Relaxed structures: NbAuAl

Films of NbAuAl were cut with (100) or (110) faces. Each has the bulk's composition, and bare surfaces. The in-plane lattice was held at the bulk's, and all atoms relaxed.

The (100) surface of NbAuAl (I4mm), 8.9 Å film, relaxed in r2SCAN:
18
Lattice="11.0839 0 0 0 2.9937 0 0 0 20.4406" pbc="T T F"
Au 2.055 1.497 6.527
Al 9.491 1.497 6.557
Nb 5.358 1.497 6.736
Au 7.618 0 7.541
Nb 0.13 0 8.016
Al 3.463 0 8.044
Nb 5.509 1.497 9.374
Al 9.265 1.497 9.365
Au 2.049 1.497 9.719
Au 7.59 0 10.722
Al 3.723 0 11.075
Nb 11.051 0 11.066
Nb 5.672 1.497 12.424
Al 9.005 1.497 12.396
Au 2.076 1.497 12.899
Nb 10.9 0 13.705
Al 3.949 0 13.883
Au 7.597 0 13.913

The (100) surface of NbAuAl (I4mm), 8.9 Å film, relaxed in PBEsol:
18
Lattice="11.0376 0 0 0 2.9765 0 0 0 20.4406" pbc="T T F"
Au 2.019 1.488 6.542
Al 9.466 1.488 6.578
Nb 5.338 1.488 6.748
Au 7.573 0 7.58
Al 3.45 0 8.045
Nb 0.14 0 8.05
Nb 5.493 1.488 9.371
Al 9.236 1.488 9.377
Au 2.033 1.488 9.72
Au 7.552 0 10.72
Al 3.717 0 11.064
Nb 11.012 0 11.07
Nb 5.659 1.488 12.39
Al 8.969 1.488 12.396
Au 2.055 1.488 12.861
Nb 10.857 0 13.693
Al 3.948 0 13.862
Au 7.538 0 13.898

The (100) surface of NbAuAl (I4mm), 8.9 Å film, relaxed in r2SCAN+SOC:
18
Lattice="11.0466 0 0 0 2.9937 0 0 0 20.4406" pbc="T T F"
Au 2.063 1.497 6.534
Al 9.449 1.497 6.552
Nb 5.34 1.497 6.735
Au 7.591 0 7.55
Nb 0.132 0 8.007
Al 3.451 0 8.053
Nb 5.492 1.497 9.38
Al 9.226 1.497 9.358
Au 2.043 1.497 9.717
Au 7.566 0 10.723
Al 3.703 0 11.082
Nb 11.015 0 11.061
Nb 5.655 1.497 12.434
Al 8.974 1.497 12.388
Au 2.068 1.497 12.891
Nb 10.863 0 13.706
Al 3.926 0 13.888
Au 7.586 0 13.906

The (110) surface of NbAuAl (I4mm), 8.4 Å film, relaxed in r2SCAN:
12
Lattice="4.2338 0 0 -2.1169 5.5419 0 0 0 19.3135" pbc="T T F"
Al 2.117 3.593 6.402
Au 0 2.12 6.491
Nb 0 5.529 6.622
Nb 0 0.014 8.518
Al 0 3.702 8.595
Au 2.117 2.07 8.654
Au 0 2.07 10.659
Al 2.117 3.702 10.719
Nb 2.117 0.014 10.796
Nb 2.117 5.529 12.691
Au 2.117 2.12 12.822
Al 0 3.593 12.912

The (110) surface of NbAuAl (I4mm), 8.4 Å film, relaxed in PBEsol:
12
Lattice="4.2094 0 0 -2.1047 5.5188 0 0 0 19.3135" pbc="T T F"
Al 2.105 3.586 6.402
Au 0 2.095 6.516
Nb 0 5.515 6.641
Nb 0 0.019 8.524
Al 0 3.693 8.597
Au 2.105 2.048 8.659
Au 0 2.048 10.654
Al 2.105 3.693 10.717
Nb 2.105 0.019 10.789
Nb 2.105 5.515 12.673
Au 2.105 2.095 12.797
Al 0 3.586 12.912

The (110) surface of NbAuAl (I4mm), 8.4 Å film, relaxed in r2SCAN+SOC:
12
Lattice="4.2337 0 0 -2.1168 5.5233 0 0 0 19.3135" pbc="T T F"
Al 2.117 3.573 6.401
Au 0 2.116 6.505
Nb 0 5.512 6.621
Nb 0 0.016 8.524
Al 0 3.687 8.598
Au 2.117 2.066 8.655
Au 0 2.066 10.659
Al 2.117 3.687 10.715
Nb 2.117 0.016 10.789
Nb 2.117 5.512 12.692
Au 2.117 2.116 12.809
Al 0 3.573 12.913
